Relaxed structures: PbZrO3

In PbZrO3, every Pb atom was replaced by Ge, Sn or Ba. Each began in the structure of PbZrO3, and the atoms and the lattice relaxed within its symmetry.

PbZrO3 (Pm-3m), unstable to distortion according to a learned potential, relaxed in LDA (ABINIT):
{"group": "Pm-3m", "cell": {"a": 4.108}, "sites": [["O", "3d", 0, 0, 0.5], ["Pb", "1b", 0.5, 0.5, 0.5], ["Zr", "1a", 0, 0, 0]]}

GeZrO3 (Pm-3m), unstable to distortion according to a learned potential, relaxed in LDA (ABINIT):
{"group": "Pm-3m", "cell": {"a": 4.058}, "sites": [["Ge", "1b", 0.5, 0.5, 0.5], ["O", "3d", 0, 0, 0.5], ["Zr", "1a", 0, 0, 0]]}

SnZrO3 (Pm-3m), unstable to distortion according to a learned potential, relaxed in LDA (ABINIT):
{"group": "Pm-3m", "cell": {"a": 4.097}, "sites": [["O", "3d", 0, 0, 0.5], ["Sn", "1b", 0.5, 0.5, 0.5], ["Zr", "1a", 0, 0, 0]]}

SnZrO3 (Pm-3m), held on the lattice of PbZrO3, relaxed in LDA (ABINIT):
{"group": "Pm-3m", "cell": {"a": 4.108}, "sites": [["O", "3d", 0, 0, 0.5], ["Sn", "1b", 0.5, 0.5, 0.5], ["Zr", "1a", 0, 0, 0]]}
